Relaxed structures: CeO2

The crystal structure of CeO2 was changed from fluorite to rutile or anatase. The composition was held, and the atoms and the lattice relaxed within each structure's symmetry.

CeO2 (P42/mnm), relaxed in PBEsol (VASP):
{"group": "P4_2/mnm", "cell": {"a": 5.074, "c": 3.605}, "sites": [["Ce", "2a", 0, 0, 0], ["O", "4f", 0.1871, 0.8129, 0.5]]}

CeO2 (I41/amd), relaxed in PBEsol (VASP) (doubtful):
{"group": "I4_1/amd", "origin": 2, "cell": {"a": 4.264, "c": 11.662}, "sites": [["Ce", "4a", 0, 0.25, 0.875], ["O", "8e", 0, 0.25, 0.0709]]}

CeO2 (I41/amd), relaxed in PBE (CP2K):
{"group": "I4_1/amd", "origin": 2, "cell": {"a": 4.349, "c": 11.683}, "sites": [["Ce", "4a", 0, 0.25, 0.875], ["O", "8e", 0, 0.25, 0.0694]]}
